Relaxed structures: Fe3Pt2Ni5

Films of Fe3Pt2Ni5 with (110) faces were cut to different thicknesses. Each has the bulk's composition, and bare surfaces. The in-plane lattice was held at the bulk's, and all atoms relaxed.

Fe3Pt2Ni5 (P4/mmm), spin-polarized, relaxed in r2SCAN:
{"group": "P4/mmm", "cell": {"a": 2.629, "c": 17.498}, "sites": [["Fe", "1a", 0, 0, 0], ["Fe", "2g", 0, 0, 0.4041], ["Ni", "1d", 0.5, 0.5, 0.5], ["Ni", "2h", 0.5, 0.5, 0.0941], ["Ni", "2h", 0.5, 0.5, 0.3092], ["Pt", "2g", 0, 0, 0.2018]]}

The (110) surface of Fe3Pt2Ni5 (P4/mmm), 3.7 Å film, spin-polarized, relaxed in PBEsol:
20
Lattice="17.6583 0 0 0 3.6476 0 0 0 14.8277" pbc="T T F"
Fe 0 1.824 6.397
Pt 3.428 1.824 6.453
Pt 14.23 1.824 6.453
Ni 1.568 0 6.625
Ni 8.829 0 6.649
Ni 16.091 0 6.625
Fe 7.064 1.824 6.581
Fe 10.594 1.824 6.581
Ni 5.307 0 6.653
Ni 12.351 0 6.653
Fe 7.064 0 8.247
Fe 10.594 0 8.247
Ni 1.568 1.824 8.203
Ni 5.307 1.824 8.175
Ni 8.829 1.824 8.179
Ni 12.351 1.824 8.175
Ni 16.091 1.824 8.203
Fe 0 0 8.43
Pt 3.428 0 8.375
Pt 14.23 0 8.375

The (110) surface of Fe3Pt2Ni5 (P4/mmm), 3.7 Å film, spin-polarized, relaxed in r2SCAN:
20
Lattice="17.4998 0 0 0 3.7171 0 0 0 14.8277" pbc="T T F"
Fe 0 1.859 6.387
Fe 7.128 1.859 6.407
Fe 10.372 1.859 6.407
Pt 3.521 1.859 6.465
Pt 13.978 1.859 6.465
Ni 8.75 0 6.633
Ni 1.624 0 6.655
Ni 5.447 0 6.675
Ni 12.053 0 6.675
Ni 15.876 0 6.655
Ni 1.624 1.859 8.173
Ni 5.447 1.859 8.153
Ni 8.75 1.859 8.195
Ni 12.053 1.859 8.153
Ni 15.876 1.859 8.173
Fe 0 0 8.441
Pt 3.521 0 8.363
Fe 7.128 0 8.42
Fe 10.372 0 8.42
Pt 13.978 0 8.363

The (110) surface of Fe3Pt2Ni5 (P4/mmm), 5.5 Å film, spin-polarized, relaxed in PBEsol:
30
Lattice="17.6583 0 0 0 3.6476 0 0 0 16.6554" pbc="T T F"
Pt 3.56 1.824 6.424
Pt 14.099 1.824 6.424
Ni 1.673 0 6.627
Ni 5.451 0 6.636
Ni 8.829 0 6.636
Ni 12.207 0 6.636
Ni 15.985 0 6.627
Fe 0 1.824 6.596
Fe 7.098 1.824 6.604
Fe 10.561 1.824 6.604
Fe 0 0 8.328
Pt 3.556 0 8.328
Fe 7.145 0 8.328
Fe 10.514 0 8.328
Pt 14.103 0 8.328
Ni 1.689 1.824 8.328
Ni 5.42 1.824 8.328
Ni 8.829 1.824 8.328
Ni 12.239 1.824 8.328
Ni 15.969 1.824 8.328
Ni 1.673 0 10.029
Ni 5.451 0 10.019
Ni 8.829 0 10.019
Ni 12.207 0 10.019
Ni 15.985 0 10.029
Fe 0 1.824 10.059
Fe 7.098 1.824 10.052
Fe 10.561 1.824 10.052
Pt 3.56 1.824 10.232
Pt 14.099 1.824 10.232

The (110) surface of Fe3Pt2Ni5 (P4/mmm), 5.5 Å film, spin-polarized, relaxed in r2SCAN:
30
Lattice="17.4998 0 0 0 3.7171 0 0 0 16.6554" pbc="T T F"
Fe 7.148 1.859 6.329
Fe 10.352 1.859 6.329
Pt 3.683 1.859 6.431
Pt 13.817 1.859 6.431
Ni 5.56 0 6.603
Ni 8.75 0 6.583
Ni 11.94 0 6.603
Ni 1.758 0 6.666
Ni 15.742 0 6.666
Fe 0 1.859 6.662
Fe 0 0 8.328
Pt 3.675 0 8.328
Fe 7.154 0 8.328
Fe 10.346 0 8.328
Pt 13.825 0 8.328
Ni 1.79 1.859 8.328
Ni 5.587 1.859 8.328
Ni 8.75 1.859 8.328
Ni 11.913 1.859 8.328
Ni 15.71 1.859 8.328
Ni 1.758 0 9.99
Ni 15.742 0 9.99
Fe 0 1.859 9.993
Ni 5.56 0 10.053
Ni 8.75 0 10.073
Ni 11.94 0 10.053
Pt 3.683 1.859 10.225
Pt 13.817 1.859 10.225
Fe 7.148 1.859 10.326
Fe 10.352 1.859 10.326

The (110) surface of Fe3Pt2Ni5 (P4/mmm), 7.3 Å film, spin-polarized, relaxed in PBEsol:
40
Lattice="17.6583 0 0 0 3.6476 0 0 0 18.4832" pbc="T T F"
Pt 3.553 1.824 6.389
Pt 14.105 1.824 6.389
Ni 1.646 0 6.644
Ni 16.013 0 6.644
Fe 0 1.824 6.595
Fe 7.122 1.824 6.632
Fe 10.536 1.824 6.632
Ni 5.462 0 6.66
Ni 8.829 0 6.705
Ni 12.197 0 6.66
Pt 3.55 0 8.288
Pt 14.109 0 8.288
Ni 1.678 1.824 8.309
Ni 5.421 1.824 8.318
Ni 12.238 1.824 8.318
Ni 15.981 1.824 8.309
Fe 0 0 8.393
Fe 7.121 0 8.383
Fe 10.537 0 8.383
Ni 8.829 1.824 8.355
Ni 8.829 0 10.128
Fe 0 1.824 10.09
Fe 7.121 1.824 10.1
Fe 10.537 1.824 10.1
Ni 1.678 0 10.175
Ni 5.421 0 10.165
Ni 12.238 0 10.165
Ni 15.981 0 10.175
Pt 3.55 1.824 10.195
Pt 14.109 1.824 10.195
Ni 1.646 1.824 11.839
Ni 5.462 1.824 11.823
Ni 8.829 1.824 11.779
Ni 12.197 1.824 11.823
Ni 16.013 1.824 11.839
Fe 0 0 11.888
Fe 7.122 0 11.851
Fe 10.536 0 11.851
Pt 3.553 0 12.095
Pt 14.105 0 12.095

The (110) surface of Fe3Pt2Ni5 (P4/mmm), 7.3 Å film, spin-polarized, relaxed in r2SCAN:
40
Lattice="17.4998 0 0 0 3.7171 0 0 0 18.4832" pbc="T T F"
Pt 3.548 1.859 6.369
Pt 13.952 1.859 6.369
Fe 0 1.859 6.548
Fe 7.134 1.859 6.46
Fe 10.366 1.859 6.46
Ni 1.639 0 6.643
Ni 5.453 0 6.615
Ni 12.047 0 6.615
Ni 15.861 0 6.643
Ni 8.75 0 6.659
Pt 3.558 0 8.275
Pt 13.942 0 8.275
Ni 1.693 1.859 8.289
Ni 5.416 1.859 8.253
Ni 8.75 1.859 8.334
Ni 12.084 1.859 8.253
Ni 15.807 1.859 8.289
Fe 0 0 8.402
Fe 7.062 0 8.363
Fe 10.438 0 8.363
Ni 8.75 0 10.149
Fe 0 1.859 10.081
Fe 7.062 1.859 10.12
Fe 10.438 1.859 10.12
Ni 1.693 0 10.194
Ni 5.416 0 10.23
Ni 12.084 0 10.23
Ni 15.807 0 10.194
Pt 3.558 1.859 10.208
Pt 13.942 1.859 10.208
Ni 1.639 1.859 11.84
Ni 8.75 1.859 11.824
Ni 15.861 1.859 11.84
Fe 0 0 11.935
Ni 5.453 1.859 11.869
Ni 12.047 1.859 11.869
Fe 7.134 0 12.023
Fe 10.366 0 12.023
Pt 3.548 0 12.114
Pt 13.952 0 12.114
